Relaxed structures from a DFT study of Mo on La's site in La2O3 (P-3m1)

They can include metastable forms and reference structures, such as a clean host or a free molecule. Learned potentials proposed many of the starting structures, and made any amorphous part.

A periodic cell (La23MoO36, charge -3, net moment 2 μB), relaxed in HSE06:
60
Lattice="7.8705 0 -6.1266 -3.9353 6.8161 -6.1266 3.9353 6.8161 6.1266" pbc="T T T"
O 3.866 9.015 -8.487
O 1.982 5.659 -8.325
O 5.915 5.711 -8.3
La 5.912 8.044 -7.764
La 3.945 4.535 -7.661
La 1.967 7.937 -7.732
O 5.57 3.556 -6.244
O 5.851 10.149 -6.21
O 2.079 10.202 -6.172
O 0.051 6.656 -6.119
O 3.911 6.86 -6.131
La 3.923 9.086 -4.658
La 3.92 2.307 -4.566
La -1.973 5.618 -4.62
La 1.896 5.697 -4.581
La 5.832 5.678 -4.644
La 7.89 9.014 -4.627
La 0.005 9.197 -4.602
La 5.964 12.522 -4.639
Mo 8.779 2.788 -4.204
O 7.794 4.623 -4.098
O -1.884 7.86 -4.113
O 5.642 1.009 -3.96
O 5.89 7.942 -3.975
O 7.879 11.294 -3.964
O 3.987 11.361 -3.988
O 0 4.51 -3.862
O 3.872 4.574 -3.893
O 1.982 7.939 -3.944
O 5.9 5.658 -2.204
O 0.111 9.069 -2.166
O 3.949 9.093 -2.209
O 7.848 9.053 -2.206
O 2.027 12.522 -2.156
O -0.022 2.276 -2.074
O 3.896 2.279 -2.057
O 1.934 5.683 -2.103
O 9.793 5.789 -2.143
La 7.905 4.457 -1.642
La -0.056 11.376 -1.592
La 3.927 4.552 -1.476
La 5.903 7.923 -1.537
La 2.003 7.952 -1.499
La 3.96 11.363 -1.528
La 1.898 1.129 -1.351
La -0.022 4.536 -1.373
La 9.808 7.994 -1.417
O 0.002 13.279 -0.121
O 2.088 3.509 0.008
O 0.01 6.886 0
O 4.011 6.87 -0.039
O 7.779 6.891 -0.034
O 2.046 10.175 0.043
O 5.844 10.237 0.017
La 2.018 5.631 1.543
La 6.025 5.768 1.524
La 3.936 9.094 1.574
O 4.106 4.665 2.123
O 1.991 7.972 2.215
O 5.884 7.997 2.256

A periodic cell (La23MoO36, charge -1, net moment 2 μB), relaxed in HSE06:
60
Lattice="7.8705 0 -6.1266 -3.9353 6.8161 -6.1266 3.9353 6.8161 6.1266" pbc="T T T"
O 3.969 9.11 -8.544
O 5.903 5.743 -8.362
O 1.968 5.715 -8.282
La 1.99 7.998 -7.756
La 3.945 4.555 -7.661
La 5.912 8 -7.675
O 5.637 3.651 -6.268
O 4.007 6.928 -6.174
O 5.85 10.144 -6.23
O 2.1 10.174 -6.174
O 1.926 3.441 -6.093
O -0.014 6.765 -6.067
O 7.851 6.835 -6.099
La 3.917 2.331 -4.575
La -2.007 5.642 -4.648
La 1.896 5.67 -4.587
La 5.869 5.675 -4.641
La 7.892 9.047 -4.596
La 0.07 9.098 -4.601
La 3.958 9.071 -4.625
La 5.945 12.547 -4.615
Mo 8.715 2.768 -4.281
O -2 7.95 -4.086
O 7.845 4.538 -4.038
O 7.859 11.312 -3.956
O 3.995 11.35 -3.972
O 5.649 1.056 -3.95
O -0.025 4.528 -3.909
O 3.894 4.598 -3.901
O 2.002 7.915 -3.937
O 5.917 7.939 -3.938
O 5.915 5.653 -2.182
O 9.825 5.75 -2.195
O 0.074 9.026 -2.207
O 3.952 9.083 -2.168
O 7.876 9.054 -2.164
O 2.023 12.492 -2.188
O -0.009 2.274 -2.118
O 1.931 5.638 -2.087
O 3.871 2.322 -2.05
La -0.02 11.35 -1.572
La 7.916 4.532 -1.532
La 3.958 4.59 -1.499
La 2 7.936 -1.496
La 5.923 7.936 -1.522
La 3.971 11.353 -1.53
La 1.907 1.092 -1.439
La -0.09 4.539 -1.443
La 9.854 7.973 -1.421
O 0.004 13.289 -0.166
O 7.835 6.782 -0.06
O 3.954 6.828 -0.017
O 1.984 10.192 0.022
O 1.861 3.376 0.182
La 6.005 5.72 1.521
La 3.942 9.104 1.546
La 2.036 5.703 1.557
O 4.056 4.583 2.092
O 1.994 7.97 2.204
O 5.9 7.969 2.209

A periodic cell (La23MoO36, charge +4, net moment 1 μB), relaxed in DD-RSH-CAM:
60
Lattice="7.8705 0 -6.1266 -3.9353 6.8161 -6.1266 3.9353 6.8161 6.1266" pbc="T T T"
O 3.955 9.1 -8.488
O 5.904 5.779 -8.418
O 1.872 5.883 -8.404
La 3.911 4.62 -7.682
La 5.879 7.893 -7.521
La 1.966 7.979 -7.419
O 5.63 3.804 -6.247
O 3.963 6.952 -6.176
O 5.836 10.303 -6.15
O -0.008 6.963 -6.071
O 2.014 10.113 -6.121
O 2.134 3.502 -6.034
O 7.783 6.706 -6.04
O 6.771 1.506 -4.747
La 3.944 2.426 -4.724
La -1.969 5.595 -4.639
La 5.92 5.695 -4.618
La 7.876 9.111 -4.582
La 5.85 12.451 -4.618
La 1.967 5.599 -4.486
La 0.081 8.968 -4.519
La 3.938 9.078 -4.504
Mo 8.185 2.421 -4.278
O -0.022 4.54 -3.965
O 7.827 11.386 -3.995
O 7.896 4.215 -3.935
O 3.975 4.616 -3.867
O 5.899 7.977 -3.923
O -2.221 8.11 -3.915
O 3.917 11.36 -3.935
O 1.992 7.885 -3.845
O 4.053 2.269 -2.265
O 0.02 2.25 -2.23
O 9.832 5.685 -2.249
O -0.018 8.982 -2.152
O 7.896 9.102 -2.183
O 1.907 12.523 -2.201
O 6.023 5.696 -2.133
O 3.949 9.11 -2.051
O 1.973 5.537 -1.981
La 2.015 1.151 -1.645
La -0.021 11.233 -1.596
La -0.159 4.514 -1.5
La 4.103 4.582 -1.543
La 5.958 7.993 -1.529
La 9.841 7.976 -1.546
La 3.909 11.413 -1.544
La 7.95 4.561 -1.416
La 1.999 7.877 -1.448
O 0.122 13.446 -0.208
O 1.908 10.328 0.008
O 3.928 6.747 0.058
O 8.092 6.826 0.051
O 1.254 2.955 0.385
La 5.874 5.694 1.521
La 2.005 5.762 1.508
La 3.965 9.092 1.505
O 3.892 4.434 2.077
O 1.976 7.953 2.122
O 5.973 7.981 2.088

A periodic cell (La23MoO36, charge +3), relaxed in DD-RSH-CAM:
60
Lattice="7.8705 0 -6.1266 -3.9353 6.8161 -6.1266 3.9353 6.8161 6.1266" pbc="T T T"
O 5.893 5.804 -8.438
O 1.918 5.905 -8.417
O 3.955 9.113 -8.44
La 3.935 4.618 -7.667
La 5.895 7.917 -7.534
La 1.955 8.002 -7.434
O 5.66 3.844 -6.241
O 5.862 10.276 -6.169
O 3.973 6.943 -6.15
O -0.012 6.958 -6.065
O 2.036 10.11 -6.115
O 2.135 3.5 -6.032
O 7.785 6.7 -6.023
La 3.925 2.404 -4.671
La -2.032 5.62 -4.704
La 5.968 12.496 -4.673
O 6.613 1.581 -4.575
La 5.912 5.689 -4.617
La 7.895 9.097 -4.564
La 1.952 5.613 -4.487
La 0.091 8.981 -4.506
La 3.969 9.086 -4.522
Mo 8.113 2.431 -4.257
O -0.029 4.551 -3.977
O 3.987 11.366 -3.993
O 7.885 4.221 -3.9
O 3.962 4.608 -3.856
O 2.011 7.9 -3.856
O 5.92 7.968 -3.913
O -2.266 8.149 -3.924
O 7.842 11.339 -3.947
O 9.801 5.677 -2.284
O 1.998 12.482 -2.295
O 0.003 2.247 -2.238
O 3.999 2.27 -2.209
O -0.004 8.955 -2.172
O 7.926 9.079 -2.152
O 6.02 5.686 -2.116
O 3.976 9.129 -2.08
O 1.964 5.555 -1.98
La 1.924 1.072 -1.591
La 0.011 11.33 -1.567
La 3.962 11.421 -1.596
La -0.168 4.528 -1.523
La 4.083 4.592 -1.532
La 2.019 7.911 -1.46
La 9.886 7.916 -1.507
La 5.971 7.985 -1.522
La 7.964 4.559 -1.398
O 0.097 13.252 -0.203
O 3.928 6.78 0.013
O 8.08 6.834 0.049
O 1.923 10.289 0.012
O 1.098 2.934 0.36
La 5.925 5.69 1.487
La 1.993 5.766 1.491
La 3.956 9.109 1.498
O 3.892 4.457 1.999
O 1.992 7.939 2.126
O 5.956 7.972 2.094

A periodic cell (La23MoO36, charge +2, net moment 1 μB), relaxed in DD-RSH-CAM:
60
Lattice="7.8705 0 -6.1266 -3.9353 6.8161 -6.1266 3.9353 6.8161 6.1266" pbc="T T T"
O 5.897 5.767 -8.404
O 1.927 5.915 -8.444
O 3.95 9.095 -8.446
La 3.929 4.604 -7.663
La 5.879 7.909 -7.568
La 1.965 7.994 -7.406
O 5.641 3.855 -6.23
O 3.937 6.949 -6.158
O 2.072 10.156 -6.162
O 0.028 6.899 -6.076
O 5.844 10.267 -6.143
O 2.122 3.508 -6.046
O 7.79 6.726 -6.024
O 6.619 1.578 -4.705
La 3.912 2.416 -4.658
La -2.021 5.632 -4.662
La 5.967 12.476 -4.687
La 5.93 5.679 -4.601
La 7.892 9.074 -4.565
La 1.937 5.629 -4.474
La -0.001 9.002 -4.503
La 3.958 9.097 -4.523
Mo 8.105 2.407 -4.288
O 3.99 11.377 -3.979
O 7.888 4.287 -3.925
O -0.024 4.531 -3.945
O 1.983 7.92 -3.874
O 5.906 7.968 -3.908
O -2.196 8.078 -3.944
O 7.847 11.33 -3.95
O 3.955 4.617 -3.842
O 2.022 12.501 -2.273
O -0.02 2.24 -2.186
O 4.008 2.274 -2.195
O 9.814 5.666 -2.247
O -0.021 8.973 -2.167
O 7.917 9.07 -2.152
O 6.008 5.696 -2.113
O 3.966 9.14 -2.089
O 1.96 5.582 -1.987
La 0.041 11.337 -1.559
La 3.97 11.44 -1.582
La 1.921 1.098 -1.533
La -0.142 4.514 -1.471
La 4.072 4.601 -1.514
La 2.005 7.928 -1.466
La 9.858 7.908 -1.501
La 5.947 7.985 -1.514
La 7.938 4.517 -1.442
O 0.139 13.245 -0.196
O 3.976 6.803 -0.021
O 1.932 10.246 0.011
O 8.05 6.878 0.1
O 1.384 3.061 0.385
La 1.965 5.688 1.514
La 5.945 5.721 1.505
La 3.93 9.094 1.528
O 3.93 4.48 2.032
O 1.983 7.913 2.134
O 5.941 8.003 2.129

A periodic cell (La23MoO36, charge +1, net moment 2 μB), relaxed in DD-RSH-CAM:
60
Lattice="7.8705 0 -6.1266 -3.9353 6.8161 -6.1266 3.9353 6.8161 6.1266" pbc="T T T"
O 5.919 5.736 -8.377
O 1.925 5.854 -8.378
O 3.984 9.117 -8.338
La 3.929 4.581 -7.656
La 5.893 7.921 -7.586
La 2.032 8.04 -7.603
O 5.649 3.71 -6.23
O 3.952 6.902 -6.158
O 2.068 10.176 -6.176
O 5.904 10.25 -6.177
O 2.058 3.504 -6.123
O 7.802 6.729 -6.04
O -0.075 6.843 -6.04
La 4.012 2.362 -4.62
La -1.997 5.647 -4.645
La 5.922 5.679 -4.611
La -0.02 9.007 -4.572
La 3.942 9.104 -4.565
La 7.886 9.088 -4.592
La 5.995 12.578 -4.645
La 1.941 5.64 -4.532
Mo 8.1 2.407 -4.29
O 6.4 1.474 -4.184
O 7.871 4.312 -3.954
O -2.188 8.05 -3.964
O 3.992 11.393 -3.997
O -0.011 4.519 -3.949
O 3.955 4.601 -3.872
O 1.976 7.918 -3.912
O 5.895 7.968 -3.936
O 7.852 11.348 -3.946
O 9.807 5.668 -2.276
O 1.997 12.504 -2.254
O -0.018 2.234 -2.215
O -0.015 8.989 -2.209
O 7.903 9.068 -2.193
O 3.97 2.289 -2.149
O 5.998 5.702 -2.14
O 3.944 9.126 -2.136
O 1.963 5.594 -2.029
La 0.013 11.343 -1.562
La 3.961 11.42 -1.574
La 1.916 1.115 -1.501
La -0.103 4.481 -1.465
La 4.059 4.609 -1.523
La 1.989 7.927 -1.503
La 9.861 7.918 -1.522
La 5.935 7.999 -1.525
La 7.944 4.526 -1.447
O 0.022 13.298 -0.177
O 3.994 6.82 -0.048
O 1.922 10.239 -0.01
O 8.056 6.907 0.075
O 1.48 3.106 0.3
La 1.949 5.658 1.494
La 5.944 5.721 1.514
La 3.95 9.082 1.51
O 3.934 4.494 2.025
O 1.985 7.913 2.116
O 5.959 7.998 2.133

A periodic cell (La23MoO36, net moment 1 μB), relaxed in DD-RSH-CAM:
60
Lattice="7.8705 0 -6.1266 -3.9353 6.8161 -6.1266 3.9353 6.8161 6.1266" pbc="T T T"
O 3.959 9.106 -8.54
O 5.907 5.772 -8.415
O 1.964 5.728 -8.249
La 1.963 8.008 -7.763
La 3.962 4.566 -7.663
La 5.907 7.986 -7.637
O 5.669 3.721 -6.261
O 5.84 10.134 -6.237
O 1.927 3.44 -6.087
O 7.828 6.811 -6.087
O 4.079 6.92 -6.147
O 2.087 10.167 -6.147
O -0.044 6.822 -6.028
La -2.006 5.635 -4.669
La 5.873 5.694 -4.651
La 3.909 2.349 -4.573
La 1.896 5.662 -4.582
La 0.118 9.092 -4.63
La 3.973 9.066 -4.601
La 7.904 9.058 -4.571
La 5.944 12.556 -4.588
Mo 8.617 2.719 -4.284
O -2.062 8.07 -4.089
O 7.916 4.434 -4.033
O 4.007 11.345 -3.958
O 5.62 1.06 -3.93
O -0.031 4.529 -3.929
O 3.904 4.612 -3.905
O 2.012 7.914 -3.941
O 5.932 7.952 -3.916
O 7.862 11.319 -3.95
O 5.944 5.642 -2.205
O 9.827 5.716 -2.235
O 0.047 9.016 -2.238
O 2.029 12.497 -2.191
O -0.013 2.271 -2.141
O 1.93 5.635 -2.094
O 3.952 9.071 -2.147
O 7.899 9.052 -2.146
O 3.859 2.346 -2.044
La 0.003 11.352 -1.572
La 1.907 1.099 -1.461
La -0.106 4.539 -1.471
La 7.923 4.542 -1.48
La 3.978 4.613 -1.53
La 1.984 7.933 -1.518
La 5.944 7.931 -1.523
La 3.971 11.346 -1.534
La 9.87 7.94 -1.447
O -0.001 13.286 -0.166
O 7.857 6.73 -0.075
O 3.935 6.798 -0.01
O 1.958 10.22 0.026
O 1.776 3.341 0.228
La 2.068 5.725 1.521
La 6.007 5.713 1.54
La 3.949 9.105 1.538
O 4.04 4.566 2.084
O 2 7.96 2.195
O 5.91 7.973 2.197

A periodic cell (La23MoO36, charge -1, net moment 4 μB), relaxed in DD-RSH-CAM:
60
Lattice="7.8705 0 -6.1266 -3.9353 6.8161 -6.1266 3.9353 6.8161 6.1266" pbc="T T T"
O 4.001 9.135 -8.448
O 1.977 5.707 -8.305
O 5.919 5.708 -8.336
La 2.015 7.984 -7.759
La 3.954 4.538 -7.655
La 5.932 7.957 -7.671
O 5.652 3.611 -6.256
O 3.996 6.901 -6.174
O 5.896 10.148 -6.185
O 2.069 10.188 -6.15
O 1.911 3.434 -6.112
O 0.032 6.734 -6.094
O 7.865 6.895 -6.132
La 3.938 2.303 -4.57
La -1.98 5.651 -4.623
La 1.902 5.663 -4.586
La 5.854 5.67 -4.616
La 0.08 9.077 -4.635
La 3.961 9.083 -4.635
La 7.877 9.062 -4.592
La 5.952 12.54 -4.609
Mo 8.628 2.726 -4.285
O -1.913 7.908 -4.069
O 5.73 1.08 -3.961
O 7.835 4.64 -4.015
O 2.002 7.921 -3.954
O 3.982 11.365 -3.982
O -0.015 4.516 -3.898
O 3.89 4.568 -3.901
O 5.906 7.935 -3.936
O 7.877 11.327 -3.95
O 5.868 5.664 -2.155
O 9.821 5.703 -2.203
O 7.866 9.048 -2.165
O 0.032 9.059 -2.245
O 3.945 9.09 -2.19
O 2.018 12.5 -2.198
O -0.005 2.261 -2.111
O 3.898 2.297 -2.074
O 1.925 5.655 -2.109
La 0.004 11.368 -1.556
La 3.912 4.567 -1.499
La 7.871 4.569 -1.527
La 5.904 7.949 -1.523
La 1.975 7.958 -1.521
La 3.972 11.364 -1.541
La 1.919 1.104 -1.437
La -0.063 4.515 -1.43
La 9.847 7.958 -1.439
O 0.01 13.326 -0.165
O 7.839 6.789 -0.05
O 3.915 6.857 0.005
O 1.976 10.176 -0.001
O 1.918 3.409 0.114
La 2.005 5.739 1.53
La 5.966 5.708 1.533
La 3.942 9.095 1.548
O 3.989 4.566 2.103
O 1.987 7.976 2.227
O 5.903 7.965 2.21

A periodic cell (La23MoO36, charge -2, net moment 3 μB), relaxed in DD-RSH-CAM:
60
Lattice="7.8705 0 -6.1266 -3.9353 6.8161 -6.1266 3.9353 6.8161 6.1266" pbc="T T T"
O 3.915 9.071 -8.492
O 1.981 5.68 -8.315
O 5.917 5.716 -8.328
La 3.952 4.54 -7.67
La 1.974 7.958 -7.746
La 5.919 8.019 -7.743
O 5.602 3.605 -6.252
O 3.949 6.897 -6.16
O 5.863 10.146 -6.228
O 2.079 10.186 -6.167
O 1.909 3.428 -6.099
O 0.045 6.685 -6.119
La 3.915 2.312 -4.56
La -1.979 5.626 -4.627
La 1.9 5.677 -4.581
La 5.836 5.678 -4.635
La 7.89 9.037 -4.611
La 0.039 9.138 -4.588
La 3.942 9.076 -4.648
La 5.952 12.534 -4.623
Mo 8.711 2.763 -4.244
O 7.803 4.637 -4.062
O -1.902 7.875 -4.112
O 5.905 7.939 -3.957
O 7.874 11.307 -3.965
O 3.989 11.357 -3.99
O 5.645 1.03 -3.945
O -0.006 4.519 -3.87
O 3.882 4.576 -3.89
O 1.994 7.921 -3.948
O 5.885 5.658 -2.183
O 9.81 5.787 -2.168
O 0.102 9.046 -2.196
O 7.862 9.049 -2.189
O 3.951 9.086 -2.204
O 2.026 12.509 -2.177
O -0.004 2.277 -2.081
O 3.877 2.305 -2.052
O 1.929 5.652 -2.096
La 7.903 4.512 -1.603
La -0.04 11.366 -1.594
La 3.932 4.568 -1.487
La 2.005 7.944 -1.504
La 5.906 7.932 -1.534
La 3.97 11.356 -1.539
La 1.91 1.104 -1.4
La -0.059 4.536 -1.41
La 9.836 7.993 -1.42
O 0.012 13.276 -0.148
O 7.802 6.841 -0.047
O 0.004 6.883 -0.002
O 3.969 6.86 -0.023
O 2.028 10.169 0.031
O 1.992 3.452 0.133
La 6.008 5.742 1.527
La 2.009 5.68 1.567
La 3.938 9.101 1.565
O 4.068 4.625 2.104
O 1.992 7.98 2.223
O 5.891 7.981 2.245

A periodic cell (La23MoO36, charge -3, net moment 2 μB), relaxed in DD-RSH-CAM:
60
Lattice="7.8705 0 -6.1266 -3.9353 6.8161 -6.1266 3.9353 6.8161 6.1266" pbc="T T T"
O 3.869 9.009 -8.472
O 1.982 5.656 -8.328
O 5.918 5.713 -8.309
La 5.921 8.052 -7.769
La 3.947 4.534 -7.669
La 1.961 7.932 -7.736
O 5.546 3.57 -6.244
O 5.845 10.141 -6.216
O 2.079 10.197 -6.168
O 0.058 6.64 -6.122
O 3.907 6.853 -6.12
La 3.921 9.082 -4.657
La 3.914 2.306 -4.563
La -1.97 5.624 -4.622
La 1.899 5.696 -4.578
La 5.832 5.667 -4.638
La 7.893 9.014 -4.625
La 0.008 9.208 -4.589
La 5.97 12.519 -4.633
Mo 8.752 2.769 -4.215
O 7.801 4.621 -4.089
O -1.869 7.867 -4.106
O 5.892 7.934 -3.981
O 7.886 11.294 -3.965
O 3.989 11.362 -3.994
O 5.62 0.994 -3.941
O -0.002 4.515 -3.856
O 3.873 4.572 -3.885
O 1.983 7.937 -3.941
O 5.901 5.654 -2.21
O 7.849 9.05 -2.217
O 0.12 9.072 -2.161
O 3.95 9.091 -2.219
O 2.03 12.531 -2.159
O -0.024 2.281 -2.079
O 3.889 2.278 -2.053
O 1.932 5.681 -2.105
O 9.788 5.796 -2.143
La 7.91 4.45 -1.648
La -0.06 11.384 -1.594
La 3.926 4.55 -1.479
La 5.903 7.92 -1.546
La 2.006 7.953 -1.506
La 3.962 11.362 -1.534
La 1.895 1.131 -1.361
La -0.022 4.543 -1.384
La 9.802 7.995 -1.432
O 0.003 13.255 -0.122
O 2.106 3.522 0.026
O 0.017 6.886 0.001
O 4.016 6.876 -0.047
O 7.766 6.91 -0.032
O 2.063 10.169 0.048
O 5.835 10.236 0.016
La 2.013 5.631 1.547
La 6.028 5.776 1.532
La 3.934 9.1 1.574
O 4.11 4.678 2.125
O 1.99 7.978 2.22
O 5.881 8.002 2.261

A periodic cell (La23MoO36, charge -1, net moment 2 μB), relaxed in DD-RSH-CAM:
60
Lattice="7.8705 0 -6.1266 -3.9353 6.8161 -6.1266 3.9353 6.8161 6.1266" pbc="T T T"
O 3.968 9.112 -8.545
O 5.909 5.74 -8.367
O 1.968 5.713 -8.278
La 1.989 8 -7.767
La 3.952 4.555 -7.665
La 5.905 7.997 -7.676
O 5.635 3.663 -6.263
O 4.007 6.933 -6.174
O 5.85 10.142 -6.23
O 2.098 10.173 -6.174
O 1.916 3.442 -6.092
O -0.014 6.765 -6.063
O 7.849 6.831 -6.098
La 3.913 2.334 -4.572
La -1.999 5.646 -4.646
La 1.893 5.67 -4.582
La 5.871 5.677 -4.637
La 7.895 9.046 -4.587
La 0.065 9.097 -4.592
La 3.954 9.069 -4.625
La 5.944 12.547 -4.603
Mo 8.717 2.771 -4.288
O -1.999 7.957 -4.074
O 7.849 4.535 -4.028
O 3.998 11.349 -3.972
O 7.864 11.314 -3.955
O 5.63 1.048 -3.942
O -0.022 4.525 -3.904
O 3.896 4.601 -3.902
O 2.001 7.914 -3.936
O 5.915 7.941 -3.936
O 5.912 5.653 -2.189
O 9.829 5.751 -2.195
O 0.072 9.022 -2.205
O 3.951 9.08 -2.171
O 7.878 9.052 -2.165
O 2.028 12.499 -2.192
O -0.008 2.271 -2.119
O 3.87 2.331 -2.053
O 1.929 5.634 -2.095
La -0.009 11.354 -1.579
La -0.089 4.537 -1.451
La 7.913 4.532 -1.533
La 3.959 4.597 -1.512
La 1.996 7.931 -1.502
La 5.926 7.933 -1.528
La 3.968 11.355 -1.535
La 1.914 1.092 -1.446
La 9.853 7.969 -1.429
O 0.01 13.276 -0.161
O 7.832 6.781 -0.062
O 3.951 6.826 -0.021
O 1.987 10.185 0.024
O 1.866 3.378 0.182
La 6.006 5.722 1.529
La 3.938 9.102 1.55
La 2.032 5.702 1.557
O 4.056 4.584 2.09
O 1.993 7.97 2.212
O 5.901 7.976 2.212

A periodic cell (La23MoO36, net moment 3 μB), relaxed in DD-RSH-CAM:
60
Lattice="7.8705 0 -6.1266 -3.9353 6.8161 -6.1266 3.9353 6.8161 6.1266" pbc="T T T"
O 4.035 9.156 -8.516
O 5.912 5.733 -8.374
O 1.964 5.734 -8.274
La 2.011 8.011 -7.765
La 3.956 4.555 -7.651
La 5.93 7.95 -7.628
O 5.683 3.659 -6.261
O 4.041 6.931 -6.182
O 5.875 10.147 -6.209
O 2.091 10.165 -6.157
O 1.927 3.445 -6.096
O 7.841 6.85 -6.105
O -0.016 6.791 -6.048
La 3.934 2.323 -4.568
La -1.999 5.647 -4.643
La 1.902 5.649 -4.581
La 5.876 5.679 -4.625
La 0.113 9.041 -4.638
La 3.976 9.076 -4.614
La 7.886 9.078 -4.579
La 5.945 12.563 -4.593
Mo 8.63 2.727 -4.28
O -2.014 7.975 -4.066
O 5.728 1.108 -3.951
O 7.86 4.531 -4.008
O 3.99 11.361 -3.973
O -0.024 4.522 -3.922
O 3.908 4.59 -3.902
O 2.013 7.907 -3.944
O 5.923 7.943 -3.922
O 7.86 11.335 -3.943
O 0.03 9.03 -2.255
O 5.907 5.663 -2.165
O 9.825 5.697 -2.234
O 3.949 9.085 -2.163
O 7.883 9.057 -2.152
O 2.01 12.484 -2.211
O -0.004 2.259 -2.138
O 1.933 5.63 -2.087
O 3.881 2.324 -2.049
La 0 11.353 -1.564
La 1.912 1.081 -1.47
La -0.1 4.521 -1.465
La 3.961 4.6 -1.521
La 7.898 4.58 -1.478
La 1.981 7.946 -1.52
La 5.926 7.955 -1.521
La 3.969 11.358 -1.543
La 9.862 7.947 -1.45
O 0.008 13.323 -0.177
O 7.867 6.758 -0.057
O 3.911 6.829 0.005
O 1.951 10.197 0.002
O 1.75 3.326 0.214
La 5.965 5.695 1.532
La 2.021 5.764 1.52
La 3.949 9.098 1.538
O 3.975 4.535 2.067
O 1.989 7.974 2.209
O 5.914 7.958 2.191

A periodic cell (La23MoO36, net moment 3 μB), relaxed in HSE06:
60
Lattice="7.8705 0 -6.1266 -3.9353 6.8161 -6.1266 3.9353 6.8161 6.1266" pbc="T T T"
O 4.029 9.153 -8.51
O 5.912 5.738 -8.372
O 1.965 5.733 -8.272
La 2.015 8.006 -7.758
La 3.955 4.559 -7.65
La 5.93 7.958 -7.625
O 5.689 3.66 -6.262
O 4.043 6.929 -6.18
O 2.092 10.164 -6.156
O 5.874 10.151 -6.204
O 1.934 3.443 -6.095
O 7.841 6.844 -6.105
O -0.022 6.796 -6.048
La 3.944 2.321 -4.575
La -2.005 5.648 -4.648
La 1.898 5.648 -4.588
La 5.871 5.676 -4.621
La 0.11 9.045 -4.641
La 3.978 9.077 -4.616
La 7.882 9.076 -4.586
La 5.946 12.563 -4.594
Mo 8.63 2.73 -4.283
O -2.014 7.97 -4.069
O 5.748 1.114 -3.957
O 7.859 4.54 -4.01
O 3.989 11.362 -3.97
O -0.03 4.523 -3.928
O 3.903 4.588 -3.902
O 2.012 7.909 -3.946
O 5.923 7.94 -3.921
O 7.858 11.332 -3.945
O 0.032 9.027 -2.256
O 5.908 5.662 -2.157
O 9.827 5.696 -2.23
O 3.951 9.091 -2.16
O 7.879 9.062 -2.15
O 2.004 12.477 -2.21
O -0.007 2.256 -2.139
O 1.93 5.637 -2.086
O 3.881 2.317 -2.047
La -0.005 11.338 -1.559
La 1.907 1.079 -1.47
La -0.096 4.518 -1.469
La 3.956 4.598 -1.513
La 7.899 4.573 -1.475
La 1.985 7.953 -1.511
La 5.925 7.956 -1.514
La 3.972 11.359 -1.529
La 9.855 7.951 -1.448
O 0.003 13.322 -0.182
O 7.87 6.756 -0.058
O 3.914 6.829 0.007
O 1.949 10.2 0.005
O 1.753 3.329 0.204
La 5.968 5.695 1.523
La 2.026 5.763 1.516
La 3.951 9.098 1.53
O 3.979 4.536 2.067
O 1.988 7.972 2.205
O 5.919 7.956 2.186
